Relaxed structures: C8H18N2Te4

Hydrostatic pressure was applied to C8H18N2Te4. The atoms and the lattice relaxed at each pressure.

C8H18N2Te4 (C2/m), relaxed in HSE06+D3(BJ):
{"group": "C2/m", "cell": {"a": 15.86, "b": 7.385, "c": 7.365, "beta": 93.51}, "sites": [["C", "4i", 0.1979, 0, 0.0944], ["C", "4i", 0.2419, 0.5, 0.0533], ["C", "8j", 0.0422, 0.3338, 0.4584], ["H", "4i", 0.1053, 0.5, 0.6494], ["H", "4i", 0.1322, 0, 0.0418], ["H", "4i", 0.1477, 0.5, 0.446], ["H", "8j", 0.0358, 0.3282, 0.3101], ["H", "8j", 0.0796, 0.2187, 0.5096], ["H", "8j", 0.2095, 0.1191, 0.1809], ["N", "4i", 0.0898, 0.5, 0.5087], ["Te", "4i", 0.1159, 0.5, 0.9836], ["Te", "4i", 0.2136, 0, 0.6819]]}

C8H18N2Te4 (C2/m), at 0.5 GPa, relaxed in r2SCAN+D3(BJ):
{"group": "C2/m", "cell": {"a": 13.769, "b": 7.684, "c": 7.464, "beta": 90.59}, "sites": [["C", "4i", 0.1577, 0, 0.8553], ["C", "4i", 0.2254, 0, 0.013], ["C", "8j", 0.047, 0.3401, 0.5527], ["H", "4i", 0.0812, 0, 0.8918], ["H", "4i", 0.1213, 0.5, 0.3747], ["H", "4i", 0.1698, 0.5, 0.584], ["H", "8j", 0.0351, 0.3377, 0.697], ["H", "8j", 0.0908, 0.2286, 0.5144], ["H", "8j", 0.1727, 0.1144, 0.7725], ["N", "4i", 0.1034, 0.5, 0.5115], ["Te", "4i", 0.1298, 0.5, 0.0356], ["Te", "4i", 0.1699, 0, 0.2662]]}

C8H18N2Te4 (C2/m), at 0.5 GPa, relaxed in rVV10:
{"group": "C2/m", "cell": {"a": 13.614, "b": 7.778, "c": 7.513, "beta": 90.64}, "sites": [["C", "4i", 0.1537, 0, 0.8532], ["C", "4i", 0.2218, 0, 0.012], ["C", "8j", 0.0483, 0.3403, 0.5515], ["H", "4i", 0.0755, 0, 0.888], ["H", "4i", 0.1234, 0.5, 0.3721], ["H", "4i", 0.1735, 0.5, 0.5815], ["H", "8j", 0.0376, 0.3371, 0.6962], ["H", "8j", 0.0929, 0.2299, 0.5113], ["H", "8j", 0.1689, 0.1138, 0.7703], ["N", "4i", 0.1055, 0.5, 0.5096], ["Te", "4i", 0.1297, 0.5, 0.0339], ["Te", "4i", 0.1637, 0, 0.2657]]}

C8H18N2Te4 (C2/m), at 0.5 GPa, relaxed in HSE06+D3(BJ):
{"group": "C2/m", "cell": {"a": 13.495, "b": 7.717, "c": 7.431, "beta": 90.42}, "sites": [["C", "4i", 0.1563, 0, 0.8548], ["C", "4i", 0.2241, 0, 0.0139], ["C", "8j", 0.0484, 0.3419, 0.5508], ["H", "4i", 0.0781, 0, 0.8898], ["H", "4i", 0.1225, 0.5, 0.3707], ["H", "4i", 0.1728, 0.5, 0.5792], ["H", "8j", 0.0378, 0.3388, 0.6961], ["H", "8j", 0.0925, 0.2309, 0.5102], ["H", "8j", 0.1721, 0.1139, 0.7722], ["N", "4i", 0.1051, 0.5, 0.5081], ["Te", "4i", 0.1287, 0.5, 0.0321], ["Te", "4i", 0.1661, 0, 0.2654]]}

C8H18N2Te4 (C2/m), at 1 GPa, relaxed in r2SCAN+D3(BJ):
{"group": "C2/m", "cell": {"a": 13.664, "b": 7.402, "c": 7.455, "beta": 90.89}, "sites": [["C", "4i", 0.1608, 0, 0.8461], ["C", "4i", 0.2269, 0, 0.0075], ["C", "8j", 0.0471, 0.3345, 0.554], ["H", "4i", 0.0831, 0, 0.8776], ["H", "4i", 0.1218, 0.5, 0.3761], ["H", "4i", 0.1711, 0.5, 0.5862], ["H", "8j", 0.0344, 0.3329, 0.6981], ["H", "8j", 0.0913, 0.2185, 0.5175], ["H", "8j", 0.1776, 0.1186, 0.7643], ["N", "4i", 0.1041, 0.5, 0.5131], ["Te", "4i", 0.1272, 0.5, 0.036], ["Te", "4i", 0.1687, 0, 0.2586]]}

C8H18N2Te4 (C2/m), at 1 GPa, relaxed in rVV10:
{"group": "C2/m", "cell": {"a": 13.544, "b": 7.495, "c": 7.509, "beta": 90.93}, "sites": [["C", "4i", 0.1567, 0, 0.8449], ["C", "4i", 0.2233, 0, 0.0065], ["C", "8j", 0.048, 0.3347, 0.5534], ["H", "4i", 0.0777, 0, 0.8757], ["H", "4i", 0.1241, 0.5, 0.3755], ["H", "4i", 0.174, 0.5, 0.5859], ["H", "8j", 0.0358, 0.3322, 0.6977], ["H", "8j", 0.0931, 0.2199, 0.5158], ["H", "8j", 0.1734, 0.118, 0.7629], ["N", "4i", 0.1059, 0.5, 0.5127], ["Te", "4i", 0.1275, 0.5, 0.0353], ["Te", "4i", 0.1632, 0, 0.2585]]}

C8H18N2Te4 (C2/m), at 1 GPa, relaxed in HSE06+D3(BJ):
{"group": "C2/m", "cell": {"a": 13.38, "b": 7.469, "c": 7.422, "beta": 90.66}, "sites": [["C", "4i", 0.1573, 0, 0.8475], ["C", "4i", 0.2242, 0, 0.009], ["C", "8j", 0.0483, 0.3371, 0.5527], ["H", "4i", 0.0779, 0, 0.8791], ["H", "4i", 0.1236, 0.5, 0.3739], ["H", "4i", 0.174, 0.5, 0.5833], ["H", "8j", 0.036, 0.3348, 0.6978], ["H", "8j", 0.093, 0.2222, 0.5147], ["H", "8j", 0.1744, 0.1176, 0.7657], ["N", "4i", 0.1059, 0.5, 0.5111], ["Te", "4i", 0.1276, 0.5, 0.0336], ["Te", "4i", 0.1643, 0, 0.2593]]}

C8H18N2Te4 (C2/m), at 2 GPa, relaxed in r2SCAN+D3(BJ):
{"group": "C2/m", "cell": {"a": 13.511, "b": 7.076, "c": 7.41, "beta": 90.76}, "sites": [["C", "4i", 0.1636, 0, 0.8387], ["C", "4i", 0.2274, 0, 0.0039], ["C", "8j", 0.0465, 0.3276, 0.5568], ["H", "4i", 0.0844, 0, 0.8657], ["H", "4i", 0.1235, 0.5, 0.3797], ["H", "4i", 0.1723, 0.5, 0.5915], ["H", "8j", 0.0311, 0.3275, 0.7009], ["H", "8j", 0.0916, 0.2057, 0.5241], ["H", "8j", 0.1825, 0.124, 0.7575], ["N", "4i", 0.105, 0.5, 0.5171], ["Te", "4i", 0.1252, 0.5, 0.0352], ["Te", "4i", 0.1664, 0, 0.2548]]}

C8H18N2Te4 (C2/m), at 2 GPa, relaxed in rVV10:
{"group": "C2/m", "cell": {"a": 13.434, "b": 7.166, "c": 7.474, "beta": 90.94}, "sites": [["C", "4i", 0.1601, 0, 0.8368], ["C", "4i", 0.2244, 0, 0.0021], ["C", "8j", 0.0476, 0.3278, 0.5557], ["H", "4i", 0.0798, 0, 0.8629], ["H", "4i", 0.1252, 0.5, 0.3782], ["H", "4i", 0.1751, 0.5, 0.5901], ["H", "8j", 0.0333, 0.3265, 0.6999], ["H", "8j", 0.0934, 0.2073, 0.5212], ["H", "8j", 0.1788, 0.1233, 0.7555], ["N", "4i", 0.1066, 0.5, 0.5158], ["Te", "4i", 0.1254, 0.5, 0.0356], ["Te", "4i", 0.1617, 0, 0.2532]]}

C8H18N2Te4 (C2/m), at 2 GPa, relaxed in HSE06+D3(BJ):
{"group": "C2/m", "cell": {"a": 13.288, "b": 7.042, "c": 7.405, "beta": 90.62}, "sites": [["C", "4i", 0.162, 0, 0.8394], ["C", "4i", 0.2261, 0, 0.0046], ["C", "8j", 0.0474, 0.3281, 0.5559], ["H", "4i", 0.0814, 0, 0.8659], ["H", "4i", 0.1248, 0.5, 0.3784], ["H", "4i", 0.1745, 0.5, 0.5891], ["H", "8j", 0.0321, 0.3278, 0.7002], ["H", "8j", 0.0929, 0.2055, 0.5226], ["H", "8j", 0.1814, 0.1247, 0.7588], ["N", "4i", 0.1064, 0.5, 0.5155], ["Te", "4i", 0.125, 0.5, 0.0333], ["Te", "4i", 0.1637, 0, 0.2539]]}
